Crystal record: NiZrNb2O8 (P2)

The starting structure is that of ZnZrNb2O8 (P2), with Zn replaced by Ni.

VASP relaxed the atoms and the lattice in PBE+U, with PBE PAW potentials (O, Ni_pv, Zr_sv, Nb_pv), a 520 eV cutoff, Gaussian smearing of 0.05 eV, U = 6.2 eV on Ni d and 5×4×5 k-points along the computed cell's own vectors. r2SCAN was run once at that geometry, with no U, from the same starting spins. The spins are collinear and spin–orbit coupling is left out, so no moment has an orbital part. An atom's moment is the part within a sphere round it, so the atoms' moments needn't add up to the cell's. In a test, such moments on V to Ni lay typically 0.2 to 0.4 μB from measured ordered moments. In a test, a search of spin orders like the one below ended with antiparallel spins for three in four known antiferromagnets, and with parallel ones for seven in eight ferromagnets.

Computing times, on virtual CPUs of a shared Intel Xeon server
Method | k-points | Work | Runs | Total CPU time
PBE+U (VASP) | 5×4×5 | 1 cell of 12 atoms, relaxed | 6 | 3 h
r2SCAN (VASP) | 5×4×5 | 1 cell of 12 atoms, fixed geometry | 1 | 22 min
A total includes any relaxation, mostly from another method's geometry, and further runs for band edges, spin states, other properties or references, whose cells and meshes can differ.

The PBE+U formation energy is against the pure elements, each relaxed by the same method but with no U on Ni. It includes the fitted corrections of Wang et al. (2021) that the Materials Project uses: −0.687 eV for each O and −2.541 eV for each Ni. In a test on known compounds, such values lay typically 0.05 eV per atom from measured enthalpies, and over 0.18 in one case of ten. It doesn't show whether the crystal is stable against other compounds.

Property | Method and value
Net spin moment of the 12-atom cell | PBE+U gives 2.00 μB, r2SCAN gives 2.00 μB
Formation energy | PBE+U gives −2.958 eV/atom
Volume | PBE+U gives 11.98 Å³ per atom

In PBE+U the state given has parallel spins, and a gap at the computed k-points. Its spins started with sizes of 3 μB on Ni and 0.6 μB on Nb. The crystal was first relaxed from a start with parallel spins, and two other patterns of signs were then tried at that geometry. The first state is the one given. The nearest other had antiparallel spins that cancel, and lay within 1 meV per atom of Ni of it, above or below. So small a difference leaves the true order open. The relaxation kept the symmetry of the atoms and their starting spins. Any distortions of under 0.02 Å were then averaged out.

The crystal is monoclinic (P2). Its 12-atom cell in fractional coordinates:
a, b, c = 4.836, 5.791, 5.136 Å; α, β, γ = 90°, 90.86°, 90°
O 0.2226 0.8848 0.6783
O 0.7774 0.8848 0.3217
O 0.7836 0.1055 0.8161
O 0.2164 0.1055 0.1839
O 0.2625 0.6172 0.1595
O 0.7375 0.6172 0.8405
O 0.7314 0.382 0.3415
O 0.2686 0.382 0.6585
Ni 0.5 0.3325 0
Zr 0.5 0.6717 0.5
Nb 0 0.8309 0
Nb 0 0.1862 0.5

Spin moments in μB, in the same order of atoms:
PBE+U: 0.00 0.00 0.02 0.02 0.02 0.02 0.02 0.02 1.80 0.00 0.02 0.03
r2SCAN: 0.00 0.00 0.03 0.03 0.03 0.03 0.03 0.03 1.70 0.00 0.03 0.04